Relaxed structures: SrTaIr

In SrTaIr, a fraction x of the Sr atoms was replaced by Ba. Every composition used one cell of 12 atoms with 4 of these sites, and the atoms and the lattice relaxed.

SrTaIr (P4/nmm), relaxed in PBEsol (Quantum ESPRESSO):
{"group": "P4/nmm", "origin": 2, "cell": {"a": 4.505, "c": 7.34}, "sites": [["Ir", "2c", 0.25, 0.25, 0.1653], ["Sr", "2c", 0.25, 0.25, 0.6463], ["Ta", "2a", 0.25, 0.75, 0]]}

BaSr3Ta4Ir4 (I4mm), relaxed in PBEsol (Quantum ESPRESSO):
{"group": "I4mm", "cell": {"a": 6.38, "c": 14.888}, "sites": [["Ba", "2a", 0, 0, 0.9325], ["Ir", "2a", 0, 0, 0.1696], ["Ir", "2a", 0, 0, 0.6662], ["Ir", "4b", 0, 0.5, 0.3305], ["Sr", "2a", 0, 0, 0.4238], ["Sr", "4b", 0, 0.5, 0.0752], ["Ta", "8c", 0.2496, 0.2496, 0.7491]]}

BaSrTa2Ir2 (P4mm), relaxed in r2SCAN (VASP):
{"group": "P4mm", "cell": {"a": 4.529, "c": 7.941}, "sites": [["Ba", "1b", 0.5, 0.5, 0.3513], ["Ir", "1a", 0, 0, 0.1501], ["Ir", "1b", 0.5, 0.5, 0.8414], ["Sr", "1a", 0, 0, 0.6657], ["Ta", "2c", 0, 0.5, 0.9958]]}

BaSrTa2Ir2 (P4mm), relaxed in PBEsol (Quantum ESPRESSO):
{"group": "P4mm", "cell": {"a": 4.515, "c": 7.586}, "sites": [["Ba", "1b", 0.5, 0.5, 0.3577], ["Ir", "1a", 0, 0, 0.156], ["Ir", "1b", 0.5, 0.5, 0.837], ["Sr", "1a", 0, 0, 0.6571], ["Ta", "2c", 0, 0.5, 0.9962]]}

Ba3SrTa4Ir4 (I4mm), relaxed in PBEsol (Quantum ESPRESSO):
{"group": "I4mm", "cell": {"a": 6.399, "c": 15.195}, "sites": [["Ba", "2a", 0, 0, 0.569], ["Ba", "4b", 0, 0.5, 0.4289], ["Ir", "2a", 0, 0, 0.3263], ["Ir", "2a", 0, 0, 0.8303], ["Ir", "4b", 0, 0.5, 0.1699], ["Sr", "2a", 0, 0, 0.0807], ["Ta", "8c", 0.2492, 0.2492, 0.749]]}

BaTaIr (P4/nmm), relaxed in r2SCAN (VASP):
{"group": "P4/nmm", "origin": 2, "cell": {"a": 4.55, "c": 8.047}, "sites": [["Ba", "2c", 0.25, 0.25, 0.6547], ["Ir", "2c", 0.25, 0.25, 0.1505], ["Ta", "2a", 0.25, 0.75, 0]]}

BaTaIr (P4/nmm), relaxed in PBEsol (Quantum ESPRESSO):
{"group": "P4/nmm", "origin": 2, "cell": {"a": 4.538, "c": 7.558}, "sites": [["Ba", "2c", 0.25, 0.25, 0.6394], ["Ir", "2c", 0.25, 0.25, 0.1575], ["Ta", "2a", 0.25, 0.75, 0]]}
